Monoclinic Sn2TiSe4Te2 from first principles

Sn2TiSe4Te2 was built from Hf2TiSe4Te2 (C2/m; itself made from HfSe2 by substitution) by replacing Hf by Sn.

We optimised the atoms and lattice with plane-wave r2SCAN+D3(BJ), keeping the symmetry. For comparison we relaxed it with the hybrid HSE06+D3(BJ) and rVV10.

Computing times, on virtual CPUs of a shared AMD EPYC server
Method | k-points | One run
r2SCAN+D3(BJ) | 8×8×4 | 2.7 min on 1 CPU
rVV10 | 8×8×4 | 92 s on 1 CPU
r2SCAN+D3(BJ)-ATM+SOC | 8×8×4 | 79 s on 4 CPUs
HISS | 8×8×4 | 53 s on 12 CPUs
HSE06+D3(BJ) | 8×8×4 | 44 s on 12 CPUs
One run is the wall time to compute the 9-atom cell from scratch, at fixed geometry with those k-points, plus any analysis of its bands, orbitals and charges, which differs between methods.

The cell's proportions changed by 26% as it relaxed. HSE06+D3(BJ): In tests on layered crystals, this functional made a layer's own lattice about 1% too small, and put the layers about 3% too close. HSE06+D3(BJ) tends to make a metal's bands too wide and its moments too large, so a GGA is often nearer to measurement. The density of states is a broadened average over interpolated bands, and can be 20% or more from the value at the Fermi level itself. A review of the runs doubts the volume per atom, density of states, formation energy, bulk modulus and shear modulus from rVV10, as this method may have relaxed the cell to another structure than the given one.

The crystal is monoclinic (C2/m). Its primitive cell in JSON:
{"lattice_angstrom": [[0.0, -3.7796, 0.0], [-6.8324, 1.8898, -0.1501], [2.4741, 0.0, -9.2148]], "species": ["Ti", "Se", "Se", "Se", "Se", "Te", "Te", "Sn", "Sn"], "fractional": [[0.0, 0.0, 0.0], [0.8115, 0.623, 0.8749], [0.1885, 0.377, 0.1251], [0.4632, 0.9264, 0.1681], [0.5368, 0.0736, 0.8319], [0.879, 0.7581, 0.4639], [0.121, 0.2419, 0.5361], [0.6576, 0.3152, 0.3125], [0.3424, 0.6848, 0.6875]]}

Property | r2SCAN+D3(BJ) | HSE06+D3(BJ) | rVV10
Formation energy (eV/atom) | −0.568 | −0.556 | −0.467
Volume per atom (Å³) | 26.60 | 24.90 | 28.77
Bulk modulus (GPa) | n/a | n/a | 25
Density of states at E_F (states/eV per atom) | 0.32 | 0.25 | 0.38
Shear modulus (GPa) | n/a | n/a | 10

It has no band gap in r2SCAN+D3(BJ). It has none in HISS or HSE06+D3(BJ) either.

At 0 K, r2SCAN+D3(BJ) finds it unstable, with imaginary vibration at the zone centre (down to 38i cm⁻¹).